Relaxed structures: Zn4SiGe3N8

A uniaxial stress strained Zn4SiGe3N8 along [010]. Positive strain is tensile. Indices refer to the conventional cell of the ordered crystal (P1). The atoms and the rest of the lattice relaxed, so that the only stress is the imposed one.

Zn4SiGe3N8 (P1), relaxed in r2SCAN:
16
Lattice="5.4332 0.0009 -0.0012 -0.0561 0.0003 -6.3383 -0.1443 5.4132 -0.0003" pbc="T T T"
N 4.385 0.392 -5.578
Ge 0.845 0.449 -5.465
Zn 3.571 2.203 -5.511
N 1.501 2.168 -5.398
N 1.429 4.874 -4.077
Ge 0.767 3.159 -4.016
Zn 3.497 4.898 -3.991
N 4.304 3.077 -3.877
N 0.802 2.286 -2.366
Zn 1.756 0.546 -2.322
Si 4.457 2.26 -2.318
N 3.833 0.633 -2.248
N 3.769 3.218 -1.017
Ge 4.399 4.959 -0.909
Zn 1.686 3.198 -0.849
N 0.862 4.995 -0.775

Zn4SiGe3N8 (P1), relaxed in r2SCAN+D3(BJ):
16
Lattice="5.4087 0.0015 -0.0012 -0.0559 0.0004 -6.319 -0.1431 5.3993 -0.0004" pbc="T T T"
N 4.361 0.392 -5.561
Zn 3.555 2.199 -5.496
Ge 0.842 0.45 -5.448
N 1.493 2.165 -5.384
N 1.422 4.863 -4.062
Ge 0.764 3.153 -4.004
Zn 3.482 4.886 -3.978
N 4.28 3.069 -3.865
N 0.803 2.28 -2.359
Zn 1.749 0.545 -2.315
Si 4.437 2.254 -2.311
N 3.817 0.629 -2.243
N 3.753 3.208 -1.011
Ge 4.379 4.945 -0.907
Zn 1.68 3.19 -0.846
N 0.863 4.982 -0.772

Zn4SiGe3N8 (P1), -2.4% uniaxial strain along [010], relaxed in r2SCAN:
16
Lattice="5.3028 0.0026 -0.0021 -0.0537 0.0017 -6.3892 -0.1391 5.4342 -0.0015" pbc="T T T"
N 4.249 0.383 -5.633
Zn 3.498 2.216 -5.563
Ge 0.832 0.454 -5.511
N 1.444 2.187 -5.451
N 1.375 4.902 -4.105
Ge 0.756 3.174 -4.049
Zn 3.428 4.921 -4.016
N 4.17 3.077 -3.898
N 0.817 2.309 -2.399
Zn 1.704 0.546 -2.348
N 3.761 0.63 -2.271
Si 4.35 2.269 -2.338
N 3.698 3.224 -1.021
Ge 4.287 4.977 -0.916
Zn 1.637 3.21 -0.85
N 0.874 5.027 -0.772

Zn4SiGe3N8 (P1), -2.4% uniaxial strain along [010], relaxed in PBE:
16
Lattice="5.3718 0.0019 -0.0009 -0.0558 0.0025 -6.4514 -0.1416 5.4889 -0.0022" pbc="T T T"
N 4.31 0.389 -5.684
Ge 0.844 0.458 -5.565
Zn 3.545 2.236 -5.612
N 1.473 2.209 -5.505
Ge 0.767 3.206 -4.088
N 1.403 4.951 -4.144
Zn 3.474 4.967 -4.058
N 4.228 3.109 -3.935
Zn 1.722 0.555 -2.367
N 0.816 2.33 -2.418
Si 4.403 2.293 -2.36
N 3.801 0.642 -2.293
N 3.737 3.255 -1.033
Zn 1.654 3.243 -0.861
Ge 4.341 5.028 -0.927
N 0.879 5.075 -0.785

Zn4SiGe3N8 (P1), -2.4% uniaxial strain along [010], relaxed in r2SCAN+D3(BJ):
16
Lattice="5.279 0.003 -0.002 -0.0535 0.0019 -6.3706 -0.1381 5.4201 -0.0017" pbc="T T T"
N 4.225 0.382 -5.617
Ge 0.828 0.455 -5.495
Zn 3.483 2.213 -5.549
N 1.436 2.184 -5.438
N 1.367 4.892 -4.09
Ge 0.754 3.168 -4.038
Zn 3.413 4.909 -4.003
N 4.146 3.069 -3.887
N 0.818 2.304 -2.393
Zn 1.697 0.545 -2.342
N 3.746 0.626 -2.266
Si 4.33 2.262 -2.332
N 3.683 3.213 -1.015
Ge 4.268 4.963 -0.913
Zn 1.63 3.202 -0.846
N 0.874 5.014 -0.77

Zn4SiGe3N8 (P1), -1.2% uniaxial strain along [010], relaxed in r2SCAN:
16
Lattice="5.368 0.0019 -0.0017 -0.0549 0.001 -6.3637 -0.1416 5.4236 -0.0009" pbc="T T T"
N 4.317 0.388 -5.606
Ge 0.838 0.452 -5.488
Zn 3.534 2.21 -5.537
N 1.473 2.178 -5.425
N 1.402 4.888 -4.091
Ge 0.762 3.167 -4.033
Zn 3.462 4.909 -4.004
N 4.237 3.077 -3.888
N 0.81 2.298 -2.383
Zn 1.73 0.546 -2.335
N 3.797 0.631 -2.259
Si 4.403 2.265 -2.328
N 3.733 3.221 -1.019
Ge 4.343 4.968 -0.913
Zn 1.662 3.204 -0.85
N 0.868 5.011 -0.774

Zn4SiGe3N8 (P1), -1.2% uniaxial strain along [010], relaxed in PBE:
16
Lattice="5.4378 0.0012 -0.0005 -0.057 0.0018 -6.4267 -0.1442 5.478 -0.0016" pbc="T T T"
N 4.379 0.394 -5.657
Zn 3.582 2.229 -5.587
Ge 0.851 0.456 -5.543
N 1.501 2.2 -5.479
Ge 0.772 3.198 -4.072
N 1.43 4.937 -4.131
Zn 3.51 4.956 -4.046
N 4.296 3.109 -3.925
Zn 1.748 0.555 -2.355
N 0.809 2.318 -2.402
N 3.837 0.643 -2.282
Si 4.457 2.288 -2.35
N 3.773 3.252 -1.031
Zn 1.678 3.237 -0.861
Ge 4.397 5.019 -0.924
N 0.873 5.058 -0.786

Zn4SiGe3N8 (P1), -1.2% uniaxial strain along [010], relaxed in r2SCAN+D3(BJ):
16
Lattice="5.3439 0.0024 -0.0016 -0.0547 0.0011 -6.3447 -0.1404 5.4096 -0.001" pbc="T T T"
N 4.293 0.387 -5.589
Ge 0.835 0.452 -5.471
Zn 3.518 2.206 -5.522
N 1.465 2.175 -5.411
N 1.395 4.878 -4.076
Ge 0.759 3.16 -4.021
Zn 3.447 4.897 -3.991
N 4.213 3.069 -3.876
N 0.81 2.292 -2.376
Zn 1.724 0.545 -2.328
N 3.782 0.627 -2.255
Si 4.384 2.258 -2.321
N 3.718 3.211 -1.013
Ge 4.324 4.954 -0.91
Zn 1.656 3.196 -0.846
N 0.869 4.998 -0.771

Zn4SiGe3N8 (P1), +1.2% uniaxial strain along [010], relaxed in r2SCAN:
16
Lattice="5.4984 -0.0004 -0.0008 -0.0573 -0.0004 -6.3131 -0.1474 5.4031 0.0003" pbc="T T T"
N 4.454 0.397 -5.551
Zn 3.608 2.197 -5.486
Ge 0.853 0.447 -5.443
N 1.529 2.159 -5.373
N 1.455 4.86 -4.064
Ge 0.772 3.151 -3.999
Zn 3.533 4.887 -3.978
N 4.37 3.076 -3.866
N 0.795 2.274 -2.351
Zn 1.78 0.545 -2.31
Si 4.51 2.256 -2.307
N 3.87 0.633 -2.237
N 3.804 3.215 -1.014
Ge 4.454 4.95 -0.906
Zn 1.708 3.192 -0.848
N 0.856 4.979 -0.776

Zn4SiGe3N8 (P1), +1.2% uniaxial strain along [010], relaxed in PBE:
16
Lattice="5.5699 -0.0015 0.0005 -0.0596 0.0008 -6.378 -0.1503 5.4571 -0.0007" pbc="T T T"
N 4.516 0.402 -5.605
Ge 0.865 0.451 -5.499
Zn 3.66 2.218 -5.539
N 1.557 2.182 -5.428
N 1.482 4.909 -4.106
Ge 0.783 3.183 -4.04
Zn 3.584 4.935 -4.021
N 4.43 3.107 -3.904
N 0.795 2.295 -2.372
Zn 1.796 0.552 -2.332
N 3.912 0.644 -2.26
Si 4.565 2.279 -2.33
N 3.846 3.244 -1.027
Zn 1.721 3.222 -0.858
Ge 4.508 5 -0.917
N 0.862 5.026 -0.788

Zn4SiGe3N8 (P1), +1.2% uniaxial strain along [010], relaxed in r2SCAN+D3(BJ):
16
Lattice="5.4737 0.0004 -0.0007 -0.0571 -0.0003 -6.2933 -0.146 5.3892 0.0002" pbc="T T T"
N 4.43 0.397 -5.534
Zn 3.592 2.193 -5.47
Ge 0.849 0.447 -5.425
N 1.521 2.156 -5.358
Ge 0.77 3.145 -3.987
N 1.448 4.849 -4.048
Zn 3.517 4.875 -3.965
N 4.347 3.069 -3.854
Zn 1.774 0.544 -2.303
Si 4.49 2.25 -2.3
N 0.795 2.268 -2.343
N 3.853 0.63 -2.232
N 3.788 3.205 -1.009
Ge 4.434 4.937 -0.903
Zn 1.702 3.184 -0.845
N 0.856 4.965 -0.774

Zn4SiGe3N8 (P1), +2.4% uniaxial strain along [010], relaxed in r2SCAN:
16
Lattice="5.5636 -0.002 -0.0003 -0.0586 -0.001 -6.2883 -0.1507 5.3933 0.0008" pbc="T T T"
N 4.522 0.401 -5.524
Zn 3.647 2.192 -5.461
Ge 0.86 0.444 -5.421
N 1.555 2.151 -5.347
N 1.48 4.846 -4.05
Ge 0.778 3.144 -3.983
Zn 3.57 4.877 -3.965
N 4.436 3.076 -3.855
Zn 1.802 0.543 -2.299
N 0.788 2.263 -2.336
Si 4.563 2.252 -2.297
N 3.907 0.634 -2.225
N 3.84 3.212 -1.012
Ge 4.508 4.941 -0.902
Zn 1.728 3.185 -0.846
N 0.85 4.963 -0.777

Zn4SiGe3N8 (P1), +2.4% uniaxial strain along [010], relaxed in PBE:
16
Lattice="5.636 -0.0033 0.001 -0.0609 0.0003 -6.3543 -0.1539 5.4471 -0.0003" pbc="T T T"
N 4.584 0.406 -5.579
Ge 0.872 0.449 -5.478
Zn 3.7 2.213 -5.517
N 1.583 2.174 -5.404
N 1.507 4.896 -4.093
Ge 0.788 3.176 -4.025
Zn 3.622 4.925 -4.007
N 4.496 3.106 -3.893
N 0.788 2.284 -2.358
Zn 1.817 0.549 -2.322
Si 4.619 2.274 -2.32
N 3.95 0.644 -2.249
N 3.883 3.24 -1.025
Zn 1.74 3.215 -0.856
Ge 4.563 4.99 -0.913
N 0.856 5.011 -0.789

Zn4SiGe3N8 (P1), +2.4% uniaxial strain along [010], relaxed in r2SCAN+D3(BJ):
16
Lattice="5.5386 -0.0011 -0.0002 -0.0584 -0.0009 -6.2678 -0.1491 5.3793 0.0008" pbc="T T T"
N 4.498 0.401 -5.506
Ge 0.856 0.444 -5.403
Zn 3.63 2.187 -5.444
N 1.548 2.147 -5.331
Ge 0.775 3.137 -3.97
N 1.473 4.835 -4.035
Zn 3.552 4.864 -3.952
N 4.413 3.069 -3.843
Zn 1.797 0.543 -2.291
Si 4.542 2.245 -2.29
N 0.788 2.256 -2.327
N 3.889 0.631 -2.22
N 3.823 3.202 -1.007
Ge 4.488 4.928 -0.899
Zn 1.724 3.177 -0.844
N 0.85 4.949 -0.774

Zn4SiGe3N8 (P1), +2.4% uniaxial strain along [010], other dimensions held, relaxed in r2SCAN:
16
Lattice="5.5636 0.001 -0.0013 -0.0575 0.0003 -6.3383 -0.1478 5.4132 -0.0003" pbc="T T T"
N 4.519 0.401 -5.572
Ge 0.861 0.446 -5.466
Zn 3.652 2.203 -5.505
N 1.552 2.161 -5.39
N 1.478 4.866 -4.085
Ge 0.78 3.155 -4.015
Zn 3.577 4.899 -3.997
N 4.435 3.085 -3.884
N 0.795 2.278 -2.359
Zn 1.798 0.544 -2.319
Si 4.566 2.264 -2.318
N 3.913 0.639 -2.243
N 3.848 3.226 -1.023
Zn 1.726 3.197 -0.853
Ge 4.51 4.964 -0.91
N 0.856 4.988 -0.781

Zn4SiGe3N8 (P1), +2.4% uniaxial strain along [010], other dimensions held, relaxed in PBE:
16
Lattice="5.636 0 0 -0.0597 0.0013 -6.4022 -0.1507 5.4674 -0.0011" pbc="T T T"
N 4.582 0.406 -5.625
Zn 3.704 2.224 -5.558
Ge 0.874 0.451 -5.521
N 1.58 2.184 -5.445
Ge 0.791 3.188 -4.055
N 1.506 4.916 -4.126
Zn 3.629 4.947 -4.038
N 4.495 3.116 -3.92
N 0.795 2.299 -2.38
Zn 1.814 0.551 -2.341
N 3.956 0.65 -2.266
Si 4.622 2.287 -2.34
N 3.89 3.254 -1.035
Zn 1.739 3.227 -0.862
Ge 4.566 5.013 -0.92
N 0.863 5.036 -0.793

Zn4SiGe3N8 (P1), +2.4% uniaxial strain along [010], other dimensions held, relaxed in r2SCAN+D3(BJ):
16
Lattice="5.5386 0.0016 -0.0012 -0.0573 0.0004 -6.319 -0.1465 5.3993 -0.0004" pbc="T T T"
N 4.495 0.401 -5.555
Zn 3.634 2.198 -5.49
Ge 0.858 0.446 -5.448
N 1.545 2.158 -5.376
N 1.472 4.856 -4.071
Ge 0.778 3.149 -4.003
Zn 3.56 4.887 -3.985
N 4.412 3.078 -3.872
N 0.794 2.272 -2.351
Zn 1.793 0.544 -2.312
Si 4.545 2.258 -2.311
N 3.895 0.636 -2.238
N 3.83 3.216 -1.018
Zn 1.721 3.189 -0.85
Ge 4.49 4.95 -0.907
N 0.857 4.974 -0.779
